Relaxed structures: CdHg3Zn3Te7

Biaxial strain was applied to CdHg3Zn3Te7 in the (0001) plane. Positive strain is tensile. Indices refer to the conventional cell of the ordered crystal (R3m). The atoms and the rest of the lattice relaxed, so that the only stress is the imposed one.

CdHg3Zn3Te7 (R3m), relaxed in PBEsol (VASP):
{"group": "R3m", "cell": {"a": 4.467, "c": 76.9}, "sites": [["Cd", "3a", 0, 0, 0.7126], ["Hg", "3a", 0, 0, 0.4295], ["Hg", "3a", 0, 0, 0.5739], ["Hg", "3a", 0, 0, 0.8571], ["Te", "3a", 0, 0, 0.0324], ["Te", "3a", 0, 0, 0.1767], ["Te", "3a", 0, 0, 0.3214], ["Te", "3a", 0, 0, 0.4659], ["Te", "3a", 0, 0, 0.6103], ["Te", "3a", 0, 0, 0.7489], ["Te", "3a", 0, 0, 0.8934], ["Zn", "3a", 0, 0, 0.1425], ["Zn", "3a", 0, 0, 0.2871], ["Zn", "3a", 0, 0, 0.9983]]}

CdHg3Zn3Te7 (R3m), relaxed in SG4 (VASP):
{"group": "R3m", "cell": {"a": 4.464, "c": 76.864}, "sites": [["Cd", "3a", 0, 0, 0.2874], ["Hg", "3a", 0, 0, 0.1429], ["Hg", "3a", 0, 0, 0.4261], ["Hg", "3a", 0, 0, 0.5705], ["Te", "3a", 0, 0, 0.1066], ["Te", "3a", 0, 0, 0.2511], ["Te", "3a", 0, 0, 0.3896], ["Te", "3a", 0, 0, 0.5341], ["Te", "3a", 0, 0, 0.6786], ["Te", "3a", 0, 0, 0.8233], ["Te", "3a", 0, 0, 0.9677], ["Zn", "3a", 0, 0, 0.0018], ["Zn", "3a", 0, 0, 0.7129], ["Zn", "3a", 0, 0, 0.8575]]}

CdHg3Zn3Te7 (R3m), -2.4% biaxial strain in the (0001) plane, relaxed in r2SCAN (VASP):
{"group": "R3m", "cell": {"a": 4.394, "c": 78.987}, "sites": [["Cd", "3a", 0, 0, 0.2871], ["Hg", "3a", 0, 0, 0.1423], ["Hg", "3a", 0, 0, 0.4254], ["Hg", "3a", 0, 0, 0.5699], ["Te", "3a", 0, 0, 0.107], ["Te", "3a", 0, 0, 0.2515], ["Te", "3a", 0, 0, 0.3899], ["Te", "3a", 0, 0, 0.5344], ["Te", "3a", 0, 0, 0.679], ["Te", "3a", 0, 0, 0.8238], ["Te", "3a", 0, 0, 0.9682], ["Zn", "3a", 0, 0, 0.0016], ["Zn", "3a", 0, 0, 0.7125], ["Zn", "3a", 0, 0, 0.8572]]}

CdHg3Zn3Te7 (R3m), -2.4% biaxial strain in the (0001) plane, relaxed in PBEsol (VASP):
{"group": "R3m", "cell": {"a": 4.36, "c": 78.305}, "sites": [["Cd", "3a", 0, 0, 0.287], ["Hg", "3a", 0, 0, 0.1423], ["Hg", "3a", 0, 0, 0.4255], ["Hg", "3a", 0, 0, 0.57], ["Te", "3a", 0, 0, 0.107], ["Te", "3a", 0, 0, 0.2515], ["Te", "3a", 0, 0, 0.3899], ["Te", "3a", 0, 0, 0.5345], ["Te", "3a", 0, 0, 0.679], ["Te", "3a", 0, 0, 0.8238], ["Te", "3a", 0, 0, 0.9681], ["Zn", "3a", 0, 0, 0.0016], ["Zn", "3a", 0, 0, 0.7126], ["Zn", "3a", 0, 0, 0.8572]]}

CdHg3Zn3Te7 (R3m), -2.4% biaxial strain in the (0001) plane, relaxed in SG4 (VASP):
{"group": "R3m", "cell": {"a": 4.356, "c": 78.303}, "sites": [["Cd", "3a", 0, 0, 0.713], ["Hg", "3a", 0, 0, 0.4301], ["Hg", "3a", 0, 0, 0.5746], ["Hg", "3a", 0, 0, 0.8577], ["Te", "3a", 0, 0, 0.0318], ["Te", "3a", 0, 0, 0.1762], ["Te", "3a", 0, 0, 0.321], ["Te", "3a", 0, 0, 0.4655], ["Te", "3a", 0, 0, 0.6101], ["Te", "3a", 0, 0, 0.7485], ["Te", "3a", 0, 0, 0.893], ["Zn", "3a", 0, 0, 0.1428], ["Zn", "3a", 0, 0, 0.2874], ["Zn", "3a", 0, 0, 0.9984]]}

CdHg3Zn3Te7 (R3m), -1.2% biaxial strain in the (0001) plane, relaxed in r2SCAN (VASP):
{"group": "R3m", "cell": {"a": 4.448, "c": 78.288}, "sites": [["Cd", "3a", 0, 0, 0.7128], ["Hg", "3a", 0, 0, 0.4298], ["Hg", "3a", 0, 0, 0.5742], ["Hg", "3a", 0, 0, 0.8574], ["Te", "3a", 0, 0, 0.0321], ["Te", "3a", 0, 0, 0.1765], ["Te", "3a", 0, 0, 0.3211], ["Te", "3a", 0, 0, 0.4657], ["Te", "3a", 0, 0, 0.6102], ["Te", "3a", 0, 0, 0.7487], ["Te", "3a", 0, 0, 0.8932], ["Zn", "3a", 0, 0, 0.1427], ["Zn", "3a", 0, 0, 0.2873], ["Zn", "3a", 0, 0, 0.9983]]}

CdHg3Zn3Te7 (R3m), -1.2% biaxial strain in the (0001) plane, relaxed in PBEsol (VASP):
{"group": "R3m", "cell": {"a": 4.414, "c": 77.589}, "sites": [["Cd", "3a", 0, 0, 0.7128], ["Hg", "3a", 0, 0, 0.4297], ["Hg", "3a", 0, 0, 0.5742], ["Hg", "3a", 0, 0, 0.8574], ["Te", "3a", 0, 0, 0.0322], ["Te", "3a", 0, 0, 0.1765], ["Te", "3a", 0, 0, 0.3212], ["Te", "3a", 0, 0, 0.4657], ["Te", "3a", 0, 0, 0.6102], ["Te", "3a", 0, 0, 0.7487], ["Te", "3a", 0, 0, 0.8932], ["Zn", "3a", 0, 0, 0.1427], ["Zn", "3a", 0, 0, 0.2872], ["Zn", "3a", 0, 0, 0.9983]]}

CdHg3Zn3Te7 (R3m), -1.2% biaxial strain in the (0001) plane, relaxed in SG4 (VASP):
{"group": "R3m", "cell": {"a": 4.41, "c": 77.573}, "sites": [["Cd", "3a", 0, 0, 0.7128], ["Hg", "3a", 0, 0, 0.4298], ["Hg", "3a", 0, 0, 0.5742], ["Hg", "3a", 0, 0, 0.8574], ["Te", "3a", 0, 0, 0.0321], ["Te", "3a", 0, 0, 0.1765], ["Te", "3a", 0, 0, 0.3212], ["Te", "3a", 0, 0, 0.4658], ["Te", "3a", 0, 0, 0.6102], ["Te", "3a", 0, 0, 0.7487], ["Te", "3a", 0, 0, 0.8932], ["Zn", "3a", 0, 0, 0.1427], ["Zn", "3a", 0, 0, 0.2872], ["Zn", "3a", 0, 0, 0.9982]]}

CdHg3Zn3Te7 (R3m), +1.2% biaxial strain in the (0001) plane, relaxed in r2SCAN (VASP):
{"group": "R3m", "cell": {"a": 4.556, "c": 76.986}, "sites": [["Cd", "3a", 0, 0, 0.7124], ["Hg", "3a", 0, 0, 0.4293], ["Hg", "3a", 0, 0, 0.5736], ["Hg", "3a", 0, 0, 0.8569], ["Te", "3a", 0, 0, 0.0326], ["Te", "3a", 0, 0, 0.1769], ["Te", "3a", 0, 0, 0.3215], ["Te", "3a", 0, 0, 0.4661], ["Te", "3a", 0, 0, 0.6104], ["Te", "3a", 0, 0, 0.7491], ["Te", "3a", 0, 0, 0.8935], ["Zn", "3a", 0, 0, 0.1426], ["Zn", "3a", 0, 0, 0.287], ["Zn", "3a", 0, 0, 0.9983]]}

CdHg3Zn3Te7 (R3m), +1.2% biaxial strain in the (0001) plane, relaxed in PBEsol (VASP):
{"group": "R3m", "cell": {"a": 4.521, "c": 76.233}, "sites": [["Cd", "3a", 0, 0, 0.7124], ["Hg", "3a", 0, 0, 0.4292], ["Hg", "3a", 0, 0, 0.5736], ["Hg", "3a", 0, 0, 0.8568], ["Te", "3a", 0, 0, 0.0327], ["Te", "3a", 0, 0, 0.1769], ["Te", "3a", 0, 0, 0.3216], ["Te", "3a", 0, 0, 0.466], ["Te", "3a", 0, 0, 0.6104], ["Te", "3a", 0, 0, 0.7491], ["Te", "3a", 0, 0, 0.8935], ["Zn", "3a", 0, 0, 0.1424], ["Zn", "3a", 0, 0, 0.287], ["Zn", "3a", 0, 0, 0.9982]]}

CdHg3Zn3Te7 (R3m), +1.2% biaxial strain in the (0001) plane, relaxed in SG4 (VASP):
{"group": "R3m", "cell": {"a": 4.517, "c": 76.176}, "sites": [["Cd", "3a", 0, 0, 0.2876], ["Hg", "3a", 0, 0, 0.1432], ["Hg", "3a", 0, 0, 0.4264], ["Hg", "3a", 0, 0, 0.5708], ["Te", "3a", 0, 0, 0.1065], ["Te", "3a", 0, 0, 0.2508], ["Te", "3a", 0, 0, 0.3895], ["Te", "3a", 0, 0, 0.5339], ["Te", "3a", 0, 0, 0.6784], ["Te", "3a", 0, 0, 0.8231], ["Te", "3a", 0, 0, 0.9674], ["Zn", "3a", 0, 0, 0.0019], ["Zn", "3a", 0, 0, 0.713], ["Zn", "3a", 0, 0, 0.8576]]}

CdHg3Zn3Te7 (R3m), +2.4% biaxial strain in the (0001) plane, relaxed in r2SCAN (VASP):
{"group": "R3m", "cell": {"a": 4.61, "c": 76.372}, "sites": [["Cd", "3a", 0, 0, 0.7123], ["Hg", "3a", 0, 0, 0.429], ["Hg", "3a", 0, 0, 0.5733], ["Hg", "3a", 0, 0, 0.8566], ["Te", "3a", 0, 0, 0.0329], ["Te", "3a", 0, 0, 0.1771], ["Te", "3a", 0, 0, 0.3217], ["Te", "3a", 0, 0, 0.4662], ["Te", "3a", 0, 0, 0.6105], ["Te", "3a", 0, 0, 0.7493], ["Te", "3a", 0, 0, 0.8936], ["Zn", "3a", 0, 0, 0.1425], ["Zn", "3a", 0, 0, 0.2869], ["Zn", "3a", 0, 0, 0.9982]]}

CdHg3Zn3Te7 (R3m), +2.4% biaxial strain in the (0001) plane, relaxed in PBEsol (VASP):
{"group": "R3m", "cell": {"a": 4.575, "c": 75.583}, "sites": [["Cd", "3a", 0, 0, 0.7123], ["Hg", "3a", 0, 0, 0.4289], ["Hg", "3a", 0, 0, 0.5733], ["Hg", "3a", 0, 0, 0.8566], ["Te", "3a", 0, 0, 0.033], ["Te", "3a", 0, 0, 0.1771], ["Te", "3a", 0, 0, 0.3218], ["Te", "3a", 0, 0, 0.4662], ["Te", "3a", 0, 0, 0.6105], ["Te", "3a", 0, 0, 0.7493], ["Te", "3a", 0, 0, 0.8937], ["Zn", "3a", 0, 0, 0.1423], ["Zn", "3a", 0, 0, 0.2869], ["Zn", "3a", 0, 0, 0.9982]]}

CdHg3Zn3Te7 (R3m), +2.4% biaxial strain in the (0001) plane, relaxed in SG4 (VASP):
{"group": "R3m", "cell": {"a": 4.571, "c": 75.509}, "sites": [["Cd", "3a", 0, 0, 0.2878], ["Hg", "3a", 0, 0, 0.1434], ["Hg", "3a", 0, 0, 0.4267], ["Hg", "3a", 0, 0, 0.571], ["Te", "3a", 0, 0, 0.1063], ["Te", "3a", 0, 0, 0.2506], ["Te", "3a", 0, 0, 0.3894], ["Te", "3a", 0, 0, 0.5338], ["Te", "3a", 0, 0, 0.6782], ["Te", "3a", 0, 0, 0.8229], ["Te", "3a", 0, 0, 0.9671], ["Zn", "3a", 0, 0, 0.0019], ["Zn", "3a", 0, 0, 0.7132], ["Zn", "3a", 0, 0, 0.8577]]}

CdHg3Zn3Te7 (R3m), +2.4% biaxial strain in the (0001) plane, other dimensions held, relaxed in r2SCAN (VASP):
{"group": "R3m", "cell": {"a": 4.61, "c": 77.63}, "sites": [["Cd", "3a", 0, 0, 0.7124], ["Hg", "3a", 0, 0, 0.4292], ["Hg", "3a", 0, 0, 0.5735], ["Hg", "3a", 0, 0, 0.8568], ["Te", "3a", 0, 0, 0.0327], ["Te", "3a", 0, 0, 0.1769], ["Te", "3a", 0, 0, 0.3215], ["Te", "3a", 0, 0, 0.466], ["Te", "3a", 0, 0, 0.6103], ["Te", "3a", 0, 0, 0.7491], ["Te", "3a", 0, 0, 0.8935], ["Zn", "3a", 0, 0, 0.1426], ["Zn", "3a", 0, 0, 0.2871], ["Zn", "3a", 0, 0, 0.9983]]}

CdHg3Zn3Te7 (R3m), +2.4% biaxial strain in the (0001) plane, other dimensions held, relaxed in PBEsol (VASP):
{"group": "R3m", "cell": {"a": 4.575, "c": 76.9}, "sites": [["Cd", "3a", 0, 0, 0.7124], ["Hg", "3a", 0, 0, 0.4291], ["Hg", "3a", 0, 0, 0.5734], ["Hg", "3a", 0, 0, 0.8568], ["Te", "3a", 0, 0, 0.0328], ["Te", "3a", 0, 0, 0.177], ["Te", "3a", 0, 0, 0.3216], ["Te", "3a", 0, 0, 0.466], ["Te", "3a", 0, 0, 0.6103], ["Te", "3a", 0, 0, 0.7492], ["Te", "3a", 0, 0, 0.8935], ["Zn", "3a", 0, 0, 0.1425], ["Zn", "3a", 0, 0, 0.287], ["Zn", "3a", 0, 0, 0.9983]]}

CdHg3Zn3Te7 (R3m), +2.4% biaxial strain in the (0001) plane, other dimensions held, relaxed in SG4 (VASP):
{"group": "R3m", "cell": {"a": 4.571, "c": 76.86}, "sites": [["Cd", "3a", 0, 0, 0.2876], ["Hg", "3a", 0, 0, 0.1432], ["Hg", "3a", 0, 0, 0.4265], ["Hg", "3a", 0, 0, 0.5709], ["Te", "3a", 0, 0, 0.1065], ["Te", "3a", 0, 0, 0.2508], ["Te", "3a", 0, 0, 0.3896], ["Te", "3a", 0, 0, 0.534], ["Te", "3a", 0, 0, 0.6784], ["Te", "3a", 0, 0, 0.823], ["Te", "3a", 0, 0, 0.9673], ["Zn", "3a", 0, 0, 0.0018], ["Zn", "3a", 0, 0, 0.713], ["Zn", "3a", 0, 0, 0.8575]]}
